Pt7Au2 (P-31m)

The starting structure is a calculated one from the Alexandria database (agm005532465).

How was it computed?
Structure relaxed by r2SCAN in the program VASP. Also run on that structure: the hybrid HSE06 (VASP). Relaxed separately: PBEsol (VASP).

Computing times, on virtual CPUs of a shared Intel Xeon server
Method | k-points | One run
r2SCAN (VASP) | 8×8×5 | 2.2 min on 2 CPUs
PBEsol (VASP) | 8×8×5 | 1.7 min on 1 CPU
TM (VASP) | 8×8×5 | 2.7 min on 2 CPUs
HSE06 (VASP) | 8×8×6 | 49 min on 16 CPUs
One run is the wall time to compute the 9-atom cell from scratch, at fixed geometry with those k-points, plus any analysis of its bands, orbitals and charges, which differs between methods. HSE06 (VASP) takes its exact exchange from every second k-point along each axis.

HSE06 tends to make a metal's bands too wide and its moments too large, so a GGA is often nearer to measurement. The density of states is a broadened average over interpolated bands, and can be 20% or more from the value at the Fermi level itself.

Where are the atoms?
The crystal is trigonal (P-31m). Its primitive cell in JSON:
{"lattice_angstrom": [[4.8628, 0.0, 0.0], [-2.4314, 4.2114, 0.0], [0.0, 0.0, 6.9331]], "species": ["Pt", "Pt", "Pt", "Pt", "Pt", "Pt", "Pt", "Au", "Au"], "fractional": [[0.0, 0.0, 0.0], [0.3306, 0.0, 0.3356], [0.6694, 0.0, 0.6644], [0.0, 0.3306, 0.3356], [0.0, 0.6694, 0.6644], [0.6694, 0.6694, 0.3356], [0.3306, 0.3306, 0.6644], [0.3333, 0.6667, 0.0], [0.6667, 0.3333, 0.0]]}

What does the calculation predict?
Property | Method and value
Formation energy (eV/atom) | r2SCAN gives 0.044, PBEsol gives 0.044
Volume per atom (Å³) | r2SCAN gives 15.78, PBEsol gives 15.42
Bulk modulus (GPa) | PBEsol gives 261
Density of states at E_F (states/eV per atom) | r2SCAN gives 1.26, HSE06 gives 0.85, PBEsol gives 1.34

It has no band gap in r2SCAN, and the states at the Fermi level are mainly Pt d. It has none in HSE06 either.

What is known of its stability?
At 0 K, PBEsol finds no imaginary vibration at the zone centre. In r2SCAN it is unstable against its elements.